Relaxed structures: Li2CuSb

One point defect at a time was put into Li2CuSb: Li vacancy (next to 4 Li and 4 Sb); H interstitial; O interstitial. The perfect cell has 32 atoms. Its lattice was held, and the atoms relaxed.

A neutral Li vacancy (next to 4 Li and 4 Sb) in Li2CuSb (F-43m), 32-atom cell, relaxed in PBEsol (VASP):
{"group": "F-43m", "cell": {"a": 12.508}, "sites": [["Cu", "4a", 0, 0, 0], ["Cu", "4b", 0, 0, 0.5], ["Cu", "24g", 0.0035, 0.25, 0.25], ["Li", "4c", 0.25, 0.25, 0.25], ["Li", "16e", 0.1233, 0.1233, 0.3767], ["Li", "16e", 0.139, 0.139, 0.861], ["Li", "24f", 0, 0, 0.2481], ["Sb", "16e", 0.1249, 0.1249, 0.1249], ["Sb", "16e", 0.1265, 0.1265, 0.6265]]}

A neutral H interstitial in Li2CuSb (F-43m), 32-atom cell, relaxed in PBEsol (VASP):
33
Lattice="0 6.2542 6.2542 6.2542 0 6.2542 6.2542 6.2542 0" pbc="T T T"
Sb 0.098 0.068 0.122
Cu 4.691 4.705 1.493
Cu 1.58 1.776 1.604
H 2.698 1.904 2.722
Sb 6.153 3.088 3.107
Sb 3.123 6.236 3.146
Li 6.236 6.258 3.086
Li 3.208 3.45 3.232
Li 7.972 7.815 4.375
Cu 4.685 1.478 4.709
Cu 7.673 4.638 4.679
Cu 1.469 4.706 4.715
Cu 4.681 7.789 4.704
Li 4.766 4.77 4.79
Li 6.215 3.09 6.239
Li 9.302 6.217 6.202
Sb 9.338 9.342 6.176
Li 3.063 6.258 6.26
Sb 6.264 6.338 6.287
Li 6.305 9.198 6.327
Cu 4.655 4.638 7.696
Li 7.777 4.673 7.801
Li 10.86 7.821 7.789
Cu 7.87 7.823 7.893
Li 7.853 10.848 7.876
Li 4.352 7.816 7.996
Li 6.178 6.217 9.325
Sb 12.404 9.416 9.362
Li 9.459 9.338 9.483
Sb 9.528 12.125 9.552
Li 7.765 7.82 10.884
Li 11.177 10.877 11.201
Sb 9.338 9.415 12.427

A neutral O interstitial in Li2CuSb (F-43m), 32-atom cell, relaxed in PBEsol (VASP):
33
Lattice="0 6.2542 6.2542 6.2542 0 6.2542 6.2542 6.2542 0" pbc="T T T"
Cu 1.272 1.881 1.35
Cu 4.655 4.749 1.665
O 1.908 1.247 3.142
Li 3.004 2.825 3.136
Li 6.583 6.405 3.135
Li 4.631 4.777 4.544
Cu 4.861 1.431 4.71
Cu 7.97 4.544 4.706
Cu 1.574 4.659 4.66
Cu 4.747 7.829 4.661
Li 7.57 8.092 4.735
Sb 3.187 3.061 6.132
Li 6.127 3.278 6.125
Sb 6.346 6.219 6.131
Li 3.062 6.34 6.188
Li 9.335 6.322 6.25
Sb 3.194 9.296 6.351
Li 6.223 9.436 6.421
Sb 6.365 12.463 6.355
Cu 4.604 4.802 7.59
Li 7.867 4.656 7.816
Li 4.836 7.664 7.823
Li 11.002 7.792 7.815
Cu 7.807 7.854 7.783
Li 7.995 10.818 7.828
Sb 6.018 3.386 9.334
Li 6.349 6.228 9.41
Sb 9.327 6.331 9.375
Li 9.432 9.308 9.415
Sb 6.266 9.388 9.381
Sb 9.618 12.295 9.509
Li 7.762 7.895 11.011
Li 10.982 10.935 11.281
